Computed properties of PtPdAuIn (Pmm2)

The starting structure is that of PtZn (P4/mmm), with Zn replaced by equal parts of Au and In and half of the Pt replaced by Pd in one ordered arrangement.

How was it computed?
We optimised the atoms and lattice with plane-wave PBE in VASP, keeping the symmetry. For comparison we relaxed it with the machine-learned potential PET-MAD-S 1.6.

Computing times, on virtual CPUs of a shared server
Method | k-points | One run
PBE (VASP) | 13×10×7 | 3.1 min on 1 CPU
PET-MAD-S 1.6 | n/a | under 1 s on 1 CPU
One run is the wall time to compute the 4-atom cell from scratch, at fixed geometry with those k-points, plus any analysis of its bands, orbitals and charges, which differs between methods.

The density of states is a broadened average over interpolated bands, and can be 20% or more from the value at the Fermi level itself. The Fermi velocity is from interpolated bands, which at times puts it 10 to 20% too low.

Where are the atoms?
The crystal is orthorhombic (Pmm2). Its primitive cell in extended XYZ format, in Å:
4
Lattice="3.0328 0 0 0 3.8279 0 0 0 5.9371" pbc="T T T"
Pd 0 0 5.927
In 1.516 1.914 4.454
Pt 0 0 2.995
Au 1.516 1.914 1.467

What does the calculation predict?
Formation energy (eV/atom): PBE gives −0.310, PET-MAD-S 1.6 gives −0.365
Volume per atom (Å³): PBE gives 17.23, PET-MAD-S 1.6 gives 16.91
Bulk modulus (GPa): PBE gives 151, PET-MAD-S 1.6 gives 139
Density of states at E_F (states/eV per atom): PBE gives 0.29
Shear modulus (GPa): PBE gives 40, PET-MAD-S 1.6 gives 46
Debye temperature from elasticity (K): PBE gives 213, PET-MAD-S 1.6 gives 227
Highest phonon at Γ (cm⁻¹): PBE gives 165, PET-MAD-S 1.6 gives 166
Mean Fermi velocity (10⁵ m/s): PBE gives 8.3

It has no band gap in PBE.

What is known of its stability?
At 0 K, PBE finds no imaginary vibration at the zone centre.